Ni2PdIn2 (P3m1)

This crystal was modelled from Ni2AgIn2 (P3m1; itself made from Ni2In3 by substitution) by replacing Ag by Pd.

Method
VASP relaxed the cell in PBEsol, with PBE PAW potentials (Ni, Pd, In_d), a 500 eV cutoff, Gaussian smearing of 0.1 eV. A copy was also relaxed with the machine-learned potential PET-OMat-S.

Computing times, on virtual CPUs of a shared Intel Xeon server
Method | k-points | One run
PBEsol (VASP) | 11×11×8 | 2.1 min on 1 CPU
r2SCAN (VASP) | 11×11×8 | 7.1 min on 2 CPUs
PET-OMat-S | n/a | under 1 s on 1 CPU
One run is the wall time to compute the 5-atom cell from scratch, at fixed geometry with those k-points, plus any analysis of its bands, orbitals and charges, which differs between methods.

The properties listed below are for a state with no moment on Ni. The density of states is a broadened average over interpolated bands, and can be 20% or more from the value at the Fermi level itself.

Structure
data_Ni2PdIn2
_symmetry_space_group_name_H-M 'P3m1'
_symmetry_Int_Tables_number 156
_cell_length_a 4.23
_cell_length_b 4.23
_cell_length_c 5.206
_cell_angle_alpha 90
_cell_angle_beta 90
_cell_angle_gamma 120
loop_
_atom_site_label
_atom_site_fract_x
_atom_site_fract_y
_atom_site_fract_z
Ni1 0.6667 0.3333 0.1415
Ni2 0.3333 0.6667 0.889
Pd1 0.6667 0.3333 0.6462
In1 0.3333 0.6667 0.3869
In2 0 0 0.9363

Properties
Method | Formation energy (eV/atom) | Volume per atom (Å³) | Bulk modulus (GPa) | Density of states at E_F (states/eV per atom)
PBEsol | −0.208 | 16.14 | n/a | 0.54
PET-OMat-S | −0.183 | 16.93 | 106 | n/a

It has no band gap in PBEsol.

Stability
At 0 K, PET-OMat-S finds no imaginary vibration in a supercell of 40 atoms.